Monoclinic BaNi2Sn2 from first principles

The starting structure is that of SrZn2Sn2 (P21/m), with Zn replaced by Ni, and Sr replaced by Ba.

VASP relaxed the atoms and the lattice in PBE, with PBE PAW potentials (Ni_pv, Sn_d, Ba_sv_GW), a 520 eV cutoff, Gaussian smearing of 0.1 eV and 6×6×3 k-points along the computed cell's own vectors. The spins are collinear and spin–orbit coupling is left out, so no moment has an orbital part. An atom's moment is the part within a sphere round it, so the atoms' moments needn't add up to the cell's.

Computing times, on virtual CPUs of a shared Intel Xeon server
Method | k-points | Work | Runs | Total CPU time
PBE (VASP) | 6×6×3 | 1 cell of 10 atoms, relaxed | 6 | 5.6 h
A total includes any relaxation, mostly from another method's geometry, and further runs for band edges, spin states, other properties or references, whose cells and meshes can differ.

The PBE formation energy is against the pure elements, each relaxed by the same method, and has no fitted corrections. In a test on known compounds, such values lay typically 0.05 eV per atom from measured enthalpies, and over 0.18 in one case of ten. It doesn't show whether the crystal is stable against other compounds.

Net spin moment of the 10-atom cell: PBE gives 0.00 μB
Formation energy: PBE gives −0.379 eV/atom
Volume: PBE gives 22.34 Å³ per atom

In PBE the state given has no atom with a moment of 0.1 μB or more, and no gap or one of under 0.1 eV. Its spins started with sizes of 1.5 μB on Ni. The crystal was first relaxed from a start with parallel spins, and two other patterns of signs were then tried at that geometry. Both ended with much the same moments as the first. An order that wasn't tried may lie lower. The relaxation kept the symmetry of the atoms and their starting spins. Any distortions of under 0.02 Å were then averaged out.

The crystal is monoclinic (P21/m). Its 10-atom cell in extended XYZ format, in Å:
10
Lattice="4.6853 0 -0.0915 0 4.5599 0 -0.3714 0 10.4631" pbc="T T T"
Ni 0.945 3.42 3.855
Ni 3.369 1.14 6.517
Ni 2.782 3.42 10.379
Ni 1.532 1.14 -0.007
Sn 0.877 3.42 1.119
Sn 3.437 1.14 9.253
Sn 3.315 3.42 5.163
Sn 0.999 1.14 5.208
Ba 1.003 3.42 7.892
Ba 3.311 1.14 2.48

Spin moments in μB, in the same order of atoms:
PBE: 0.00 0.00 0.00 0.00 0.00 0.00 0.00 0.00 0.00 0.00